Crystal record: In2GaAl4PAs6 (Cm)

In2GaAl4PAs6 was modelled from Ga3Al4PAs6 (Cm; itself made from AlAs by substitution) by replacing 66.7% of the Ga by In in an ordered pattern.

The geometry is from PBE (VASP, 450 eV cutoff) under symmetry constraints. Single-point runs followed with the hybrid HSE06@PBE (GPAW). Values from the machine-learned potential MACE-MPA-0 follow a separate relaxation.

Computing times, on virtual CPUs of a shared server
Method | k-points | One run
PBE (VASP) | 7×7×2 | not given
r2SCAN (VASP) | 7×7×2 | not given
HSE06@PBE (GPAW) | 4×4×1 | 3.1 min on 4 CPUs
MACE-MPA-0 | n/a | under 1 s on 1 CPU
One run is the wall time to compute the 14-atom cell from scratch, at fixed geometry with those k-points, plus any analysis of its bands, orbitals and charges, which differs between methods.

The formation energy's elemental references include orthorhombic P.

Band gap (eV): PBE gives 0.89, HSE06@PBE gives 1.58
Formation energy (eV/atom): PBE gives −0.397, MACE-MPA-0 gives −0.396
Volume per atom (Å³): PBE gives 24.70, MACE-MPA-0 gives 24.60
Bulk modulus (GPa): MACE-MPA-0 gives 71

In PBE the gap is direct; the valence edge is mainly As p.

At 0 K, MACE-MPA-0 finds no imaginary vibration in a supercell of 56 atoms.

The crystal is monoclinic, Cm (No. 8), with a = 13.644 Å, b = 4.120 Å, c = 12.367 Å, β = 95.9°. Its sites are Al 2a (0.5693, 0, 0.2892), 2a (0.1427, 0, 0.5669), 2a (0.7175, 0, 0.8527), 2a (0.8566, 0, 0.4310); P 2a (0.8901, 0, 0.8344); Ga 2a (0.0005, 0, 0.9981); In 2a (0.2844, 0, 0.1402), 2a (0.4292, 0, 0.7219); As 2a (0.4738, 0, 0.1065), 2a (0.0321, 0, 0.3927), 2a (0.6158, 0, 0.6737), 2a (0.1739, 0, 0.9503), 2a (0.7455, 0, 0.2610), 2a (0.3185, 0, 0.5314).